Relaxed structures: Fe16Pt15Sb

A second Sb atom was put on Pt sites at different distances from the first, in Sb-doped FePt. All runs used one cell of 32 atoms, in which the atoms and the lattice relaxed.

Fe16Pt15Sb (I4/mmm), spin-polarized, relaxed in r2SCAN:
{"group": "I4/mmm", "cell": {"a": 7.689, "c": 15.207}, "sites": [["Fe", "16n", 0, 0.2482, 0.1255], ["Fe", "16n", 0, 0.2579, 0.3715], ["Pt", "2a", 0, 0, 0], ["Pt", "4c", 0, 0.5, 0], ["Pt", "4d", 0, 0.5, 0.25], ["Pt", "4e", 0, 0, 0.252], ["Pt", "8f", 0.25, 0.25, 0.25], ["Pt", "8h", 0.25, 0.25, 0.5], ["Sb", "2b", 0, 0, 0.5]]}

Fe16Pt15Sb (I4/mmm), spin-polarized, relaxed in PBEsol:
{"group": "I4/mmm", "cell": {"a": 7.6, "c": 15.027}, "sites": [["Fe", "16n", 0, 0.2485, 0.1254], ["Fe", "16n", 0, 0.2573, 0.3721], ["Pt", "2a", 0, 0, 0], ["Pt", "4c", 0, 0.5, 0], ["Pt", "4d", 0, 0.5, 0.25], ["Pt", "4e", 0, 0, 0.2517], ["Pt", "8f", 0.25, 0.25, 0.25], ["Pt", "8h", 0.2493, 0.2493, 0], ["Sb", "2b", 0, 0, 0.5]]}

Fe8Pt7Sb (Fmmm), close pair, spin-polarized, relaxed in r2SCAN:
{"group": "Fmmm", "cell": {"a": 10.845, "b": 10.957, "c": 15.393}, "sites": [["Fe", "16n", 0.1233, 0, 0.1261], ["Fe", "16n", 0.1292, 0, 0.3712], ["Fe", "32p", 0.1302, 0.2429, 0.1306], ["Pt", "8h", 0, 0.1226, 0], ["Pt", "16k", 0.25, 0.1241, 0.25], ["Pt", "16m", 0, 0.1246, 0.253], ["Pt", "16o", 0.2498, 0.125, 0.5], ["Sb", "8h", 0, 0.139, 0.5]]}

Fe8Pt7Sb (Fmmm), close pair, spin-polarized, relaxed in PBEsol:
{"group": "Fmmm", "cell": {"a": 10.735, "b": 10.823, "c": 15.141}, "sites": [["Fe", "16n", 0.1245, 0, 0.1259], ["Fe", "16n", 0.1279, 0, 0.3719], ["Fe", "32p", 0.1297, 0.2439, 0.1294], ["Pt", "8h", 0, 0.1222, 0], ["Pt", "16k", 0.25, 0.1243, 0.25], ["Pt", "16m", 0, 0.1248, 0.2519], ["Pt", "16o", 0.2493, 0.1251, 0], ["Sb", "8h", 0, 0.1376, 0.5]]}

Fe8Pt7Sb (I4/mmm), middle pair, spin-polarized, relaxed in r2SCAN:
{"group": "I4/mmm", "cell": {"a": 7.665, "c": 15.495}, "sites": [["Fe", "8i", 0, 0.2677, 0], ["Fe", "8j", 0, 0.2469, 0.5], ["Fe", "16n", 0, 0.2566, 0.2536], ["Pt", "4e", 0, 0, 0.3734], ["Pt", "8g", 0, 0.5, 0.1256], ["Pt", "16m", 0.2497, 0.2497, 0.1246], ["Sb", "4e", 0, 0, 0.1244]]}

Fe8Pt7Sb (I4/mmm), middle pair, spin-polarized, relaxed in PBEsol:
{"group": "I4/mmm", "cell": {"a": 7.592, "c": 15.231}, "sites": [["Fe", "8i", 0, 0.2646, 0], ["Fe", "8j", 0, 0.2473, 0.5], ["Fe", "16n", 0, 0.2573, 0.2531], ["Pt", "4e", 0, 0, 0.3739], ["Pt", "8g", 0, 0.5, 0.1248], ["Pt", "16m", 0.2496, 0.2496, 0.3753], ["Sb", "4e", 0, 0, 0.1255]]}

Fe8Pt7Sb (C2/m), far pair, spin-polarized, relaxed in r2SCAN:
{"group": "C2/m", "cell": {"a": 9.451, "b": 10.871, "c": 4.717, "beta": 110.0}, "sites": [["Fe", "4h", 0, 0.1237, 0.5], ["Fe", "4h", 0, 0.3643, 0.5], ["Fe", "8j", 0.2421, 0.1288, 0.9968], ["Pt", "2a", 0, 0, 0], ["Pt", "4f", 0.25, 0.25, 0.5], ["Pt", "4g", 0, 0.2495, 0], ["Pt", "4i", 0.2474, 0.5, 0.5031], ["Sb", "2b", 0, 0.5, 0]]}

Fe8Pt7Sb (C2/m), far pair, spin-polarized, relaxed in PBEsol:
{"group": "C2/m", "cell": {"a": 9.307, "b": 10.763, "c": 4.647, "beta": 109.55}, "sites": [["Fe", "4h", 0, 0.1242, 0.5], ["Fe", "4h", 0, 0.3673, 0.5], ["Fe", "8j", 0.2438, 0.1283, 0.9979], ["Pt", "2a", 0, 0, 0], ["Pt", "4f", 0.25, 0.25, 0.5], ["Pt", "4g", 0, 0.2486, 0], ["Pt", "4i", 0.2495, 0.5, 0.5023], ["Sb", "2b", 0, 0.5, 0]]}
